In4BiAs2Sb (C2)

This crystal was modelled from In4PAs2Sb (P-4m2; itself made from In2PAs by substitution) by replacing P by Bi, then rearranging the Bi and Sb atoms into a pattern of space group C2.

We optimised the atoms and lattice with plane-wave r2SCAN in VASP, keeping the symmetry. We then ran the hybrid PBE0 (VASP) on the result. For comparison we relaxed it with PBEsol (VASP).

Computing times, on virtual CPUs of a shared Intel Xeon server
Method | k-points | One run
r2SCAN (VASP) | 4×4×2 | not given
r2SCAN (GPAW) | 4×4×2 | 25 min on 8 CPUs
PBEsol (VASP) | 4×4×2 | not given
TM (VASP) | 4×4×2 | not given
HSE06 (VASP) | 2×2×1 | not given
PBE0 (VASP) | 2×2×1 | not given
One run is the wall time to compute the 24-atom cell from scratch, at fixed geometry with those k-points, plus any analysis of its bands, orbitals and charges, which differs between methods.

Spin-orbit coupling is left out of the properties listed below, though the crystal holds Bi and Sb. PBE0 is a global hybrid on PBE. PBE0 typically makes a semiconductor's gap 0.5 eV too wide. A review of the runs doubts the band gap from PBE0 (VASP), as the k-mesh, or the interpolation on it, may be too coarse. A review of the runs doubts the band gap from PBE0 (VASP), as the run may have ended in a false, metastable or unconverged electronic or spin state.

data_In4BiAs2Sb
_symmetry_space_group_name_H-M 'C2'
_symmetry_Int_Tables_number 5
_cell_length_a 6.381
_cell_length_b 19.119
_cell_length_c 12.821
_cell_angle_alpha 90
_cell_angle_beta 90
_cell_angle_gamma 90
loop_
_atom_site_label
_atom_site_fract_x
_atom_site_fract_y
_atom_site_fract_z
Bi1 0 0.9999 0
Bi2 0 0.6663 0
Sb1 0 0.3337 0
As1 0.0004 0.4993 0.2512
As2 0.0002 0.168 0.7482
As3 0.4998 0.3327 0.2509
In1 0.2472 0.4152 0.6345
In2 0.2538 0.0847 0.6352
In3 0.2509 0.25 0.3684
In4 0.2474 0.4154 0.1354
In5 0.249 0.0833 0.139
In6 0.2536 0.7513 0.1346
Bi3 0 0.0004 0.5
Sb2 0 0.6667 0.5
Sb3 0 0.3329 0.5

Band gap (eV): r2SCAN gives 0.00, PBE0 gives 0.58, PBEsol gives 0.00
Formation energy (eV/atom): r2SCAN gives −0.243, PBEsol gives −0.071
Volume per atom (Å³): r2SCAN gives 32.59, PBEsol gives 32.13

It has no band gap in r2SCAN.

At 0 K, the machine-learned potential MACE-MPA-0 finds no imaginary vibration in a supercell of 48 atoms.